Relaxed structures: Sr4SbTe2Cl

Biaxial strain was applied to Sr4SbTe2Cl in the (100) plane. Positive strain is tensile. Indices refer to the conventional cell of the ordered crystal (I4/mmm). On the tetragonal axes of the simpler crystal in which Cl and Sb aren't told apart, (100) is of the type {110}. The atoms and the rest of the lattice relaxed, so that the only stress is the imposed one.

Sr4SbTe2Cl (I4/mmm), relaxed in r2SCAN (our DFT code):
{"group": "I4/mmm", "cell": {"a": 6.601, "c": 13.37}, "sites": [["Cl", "2b", 0, 0, 0.5], ["Sb", "2a", 0, 0, 0], ["Sr", "4c", 0, 0.5, 0], ["Sr", "4e", 0, 0, 0.2419], ["Te", "4d", 0, 0.5, 0.25]]}

Sr4SbTe2Cl (I4/mmm), relaxed in TM (VASP):
{"group": "I4/mmm", "cell": {"a": 6.55, "c": 13.191}, "sites": [["Cl", "2b", 0, 0, 0.5], ["Sb", "2a", 0, 0, 0], ["Sr", "4c", 0, 0.5, 0], ["Sr", "4e", 0, 0, 0.245], ["Te", "4d", 0, 0.5, 0.25]]}

Sr4SbTe2Cl (I4/mmm), -2.4% biaxial strain in the (100) plane, relaxed in r2SCAN (our DFT code):
{"group": "Immm", "cell": {"a": 6.443, "b": 6.644, "c": 13.049}, "sites": [["Cl", "2c", 0, 0, 0.5], ["Sb", "2a", 0, 0, 0], ["Sr", "2b", 0, 0.5, 0.5], ["Sr", "2d", 0, 0.5, 0], ["Sr", "4i", 0, 0, 0.2459], ["Te", "4j", 0, 0.5, 0.2493]]}

Sr4SbTe2Cl (I4/mmm), -2.4% biaxial strain in the (100) plane, relaxed in PBEsol (our DFT code):
{"group": "Immm", "cell": {"a": 6.356, "b": 6.549, "c": 12.821}, "sites": [["Cl", "2c", 0, 0, 0.5], ["Sb", "2a", 0, 0, 0], ["Sr", "2b", 0, 0.5, 0.5], ["Sr", "2d", 0, 0.5, 0], ["Sr", "4i", 0, 0, 0.2481], ["Te", "4j", 0, 0.5, 0.2495]]}

Sr4SbTe2Cl (I4/mmm), -2.4% biaxial strain in the (100) plane, relaxed in TM (VASP):
{"group": "Immm", "cell": {"a": 6.393, "b": 6.583, "c": 12.875}, "sites": [["Cl", "2c", 0, 0, 0.5], ["Sb", "2a", 0, 0, 0], ["Sr", "2b", 0, 0.5, 0.5], ["Sr", "2d", 0, 0.5, 0], ["Sr", "4i", 0, 0, 0.2486], ["Te", "4j", 0, 0.5, 0.2495]]}

Sr4SbTe2Cl (I4/mmm), -1.2% biaxial strain in the (100) plane, relaxed in r2SCAN (our DFT code):
{"group": "Immm", "cell": {"a": 6.522, "b": 6.623, "c": 13.209}, "sites": [["Cl", "2c", 0, 0, 0.5], ["Sb", "2a", 0, 0, 0], ["Sr", "2b", 0, 0.5, 0.5], ["Sr", "2d", 0, 0.5, 0], ["Sr", "4i", 0, 0, 0.244], ["Te", "4j", 0, 0.5, 0.2496]]}

Sr4SbTe2Cl (I4/mmm), +1.2% biaxial strain in the (100) plane, relaxed in r2SCAN (our DFT code):
{"group": "Immm", "cell": {"a": 6.579, "b": 6.681, "c": 13.53}, "sites": [["Cl", "2c", 0, 0, 0.5], ["Sb", "2a", 0, 0, 0], ["Sr", "2b", 0, 0.5, 0.5], ["Sr", "2d", 0, 0.5, 0], ["Sr", "4i", 0, 0, 0.2398], ["Te", "4j", 0, 0.5, 0.2495]]}

Sr4SbTe2Cl (I4/mmm), +2.4% biaxial strain in the (100) plane, relaxed in r2SCAN (our DFT code):
{"group": "Immm", "cell": {"a": 6.557, "b": 6.76, "c": 13.691}, "sites": [["Cl", "2c", 0, 0, 0.5], ["Sb", "2a", 0, 0, 0], ["Sr", "2b", 0, 0.5, 0.5], ["Sr", "2d", 0, 0.5, 0], ["Sr", "4i", 0, 0, 0.2376], ["Te", "4j", 0, 0.5, 0.2488]]}

Sr4SbTe2Cl (I4/mmm), +2.4% biaxial strain in the (100) plane, relaxed in PBEsol (our DFT code):
{"group": "Immm", "cell": {"a": 6.473, "b": 6.668, "c": 13.452}, "sites": [["Cl", "2c", 0, 0, 0.5], ["Sb", "2a", 0, 0, 0], ["Sr", "2b", 0, 0.5, 0.5], ["Sr", "2d", 0, 0.5, 0], ["Sr", "4i", 0, 0, 0.2399], ["Te", "4j", 0, 0.5, 0.249]]}

Sr4SbTe2Cl (I4/mmm), +2.4% biaxial strain in the (100) plane, relaxed in TM (VASP):
{"group": "Immm", "cell": {"a": 6.516, "b": 6.707, "c": 13.508}, "sites": [["Cl", "2c", 0, 0, 0.5], ["Sb", "2a", 0, 0, 0], ["Sr", "2b", 0, 0.5, 0.5], ["Sr", "2d", 0, 0.5, 0], ["Sr", "4i", 0, 0, 0.2409], ["Te", "4j", 0, 0.5, 0.2491]]}

Sr4SbTe2Cl (I4/mmm), +2.4% biaxial strain in the (100) plane, other dimensions held, relaxed in r2SCAN (our DFT code):
{"group": "Immm", "cell": {"a": 6.601, "b": 6.76, "c": 13.691}, "sites": [["Cl", "2c", 0, 0, 0.5], ["Sb", "2a", 0, 0, 0], ["Sr", "2b", 0, 0.5, 0.5], ["Sr", "2d", 0, 0.5, 0], ["Sr", "4i", 0, 0, 0.2377], ["Te", "4j", 0, 0.5, 0.2491]]}

Sr4SbTe2Cl (I4/mmm), +2.4% biaxial strain in the (100) plane, other dimensions held, relaxed in PBEsol (our DFT code):
{"group": "Immm", "cell": {"a": 6.512, "b": 6.668, "c": 13.452}, "sites": [["Cl", "2c", 0, 0, 0.5], ["Sb", "2a", 0, 0, 0], ["Sr", "2b", 0, 0.5, 0.5], ["Sr", "2d", 0, 0.5, 0], ["Sr", "4i", 0, 0, 0.24], ["Te", "4j", 0, 0.5, 0.2492]]}

Sr4SbTe2Cl (I4/mmm), +2.4% biaxial strain in the (100) plane, other dimensions held, relaxed in TM (VASP):
{"group": "Immm", "cell": {"a": 6.55, "b": 6.707, "c": 13.508}, "sites": [["Cl", "2c", 0, 0, 0.5], ["Sb", "2a", 0, 0, 0], ["Sr", "2b", 0, 0.5, 0.5], ["Sr", "2d", 0, 0.5, 0], ["Sr", "4i", 0, 0, 0.241], ["Te", "4j", 0, 0.5, 0.2493]]}
